Relaxed structures: MoSeTe

In a sheet of MoSeTe, every Mo atom was replaced by Nb or W. Each began in the structure of MoSeTe, and the atoms and the in-plane lattice relaxed within its symmetry.

A sheet of MoSeTe, relaxed in r2SCAN (VASP):
3
Lattice="3.4387 0 0 -1.7193 2.978 0 0 0 16.497" pbc="T T F"
Se 1.719 0.993 6.522
Mo 0 1.985 8.124
Te 1.719 0.993 9.972

A sheet of MoSeTe, relaxed in WC (SIESTA):
3
Lattice="3.4192 0 0 -1.7096 2.9611 0 0 0 16.497" pbc="T T F"
Se 1.71 0.987 6.49
Mo 0 1.974 8.123
Te 1.71 0.987 10.004

A sheet of NbSeTe, relaxed in r2SCAN (VASP):
3
Lattice="3.5988 0 0 -1.7994 3.1167 0 0 0 16.533" pbc="T T F"
Se 1.799 1.039 6.549
Nb 0 2.078 8.113
Te 1.799 1.039 10.012

A sheet of WSeTe, relaxed in r2SCAN (VASP):
3
Lattice="3.4356 0 0 -1.7178 2.9753 0 0 0 16.5065" pbc="T T F"
Se 1.718 0.992 6.522
W 0 1.984 8.13
Te 1.718 0.992 9.983

A sheet of WSeTe, relaxed in WC (SIESTA):
3
Lattice="3.4195 0 0 -1.7098 2.9614 0 0 0 16.5065" pbc="T T F"
Se 1.71 0.987 6.484
W 0 1.974 8.13
Te 1.71 0.987 10.021

A sheet of NbSeTe, held on the lattice of MoSeTe, relaxed in r2SCAN (VASP):
3
Lattice="3.4388 0 0 -1.7194 2.9781 0 0 0 16.497" pbc="T T F"
Se 1.719 0.993 6.468
Nb 0 1.985 8.099
Te 1.719 0.993 10.05

A sheet of NbSeTe, held on the lattice of MoSeTe, relaxed in PBEsol (VASP):
3
Lattice="3.3798 0 0 -1.6899 2.927 0 0 0 16.497" pbc="T T F"
Se 1.69 0.976 6.443
Nb 0 1.951 8.102
Te 1.69 0.976 10.073
